Relaxed structures: NbRuCo4

In NbRuCo4, every Nb atom was replaced by Mo or W. Each began in the structure of NbRuCo4, and the atoms and the lattice relaxed within its symmetry.

NbRuCo4 (F-43m), spin-polarized, relaxed in rMS-RPBEl (VASP):
{"group": "F-43m", "cell": {"a": 6.642}, "sites": [["Co", "16e", 0.1249, 0.1249, 0.3751], ["Nb", "4a", 0, 0, 0], ["Ru", "4d", 0.25, 0.25, 0.75]]}

MoRuCo4 (F-43m), spin-polarized, relaxed in LDA (VASP) (doubtful):
{"group": "F-43m", "cell": {"a": 6.427}, "sites": [["Co", "16e", 0.1243, 0.1243, 0.3757], ["Mo", "4a", 0, 0, 0], ["Ru", "4d", 0.25, 0.25, 0.75]]}

MoRuCo4 (F-43m), spin-polarized, relaxed in r2SCAN (VASP) (doubtful):
{"group": "F-43m", "cell": {"a": 6.604}, "sites": [["Co", "16e", 0.1247, 0.1247, 0.6247], ["Mo", "4a", 0, 0, 0], ["Ru", "4c", 0.25, 0.25, 0.25]]}

MoRuCo4 (F-43m), spin-polarized, relaxed in rMS-RPBEl (VASP) (doubtful):
{"group": "F-43m", "cell": {"a": 6.587}, "sites": [["Co", "16e", 0.125, 0.125, 0.375], ["Mo", "4a", 0, 0, 0], ["Ru", "4d", 0.25, 0.25, 0.75]]}

WRuCo4 (F-43m), spin-polarized, relaxed in LDA (VASP) (doubtful):
{"group": "F-43m", "cell": {"a": 6.431}, "sites": [["Co", "16e", 0.1243, 0.1243, 0.3757], ["Ru", "4d", 0.25, 0.25, 0.75], ["W", "4a", 0, 0, 0]]}

WRuCo4 (F-43m), spin-polarized, relaxed in r2SCAN (VASP) (doubtful):
{"group": "F-43m", "cell": {"a": 6.597}, "sites": [["Co", "16e", 0.1247, 0.1247, 0.6247], ["Ru", "4c", 0.25, 0.25, 0.25], ["W", "4a", 0, 0, 0]]}

WRuCo4 (F-43m), spin-polarized, relaxed in rMS-RPBEl (VASP) (doubtful):
{"group": "F-43m", "cell": {"a": 6.576}, "sites": [["Co", "16e", 0.1251, 0.1251, 0.6251], ["Ru", "4c", 0.25, 0.25, 0.25], ["W", "4a", 0, 0, 0]]}
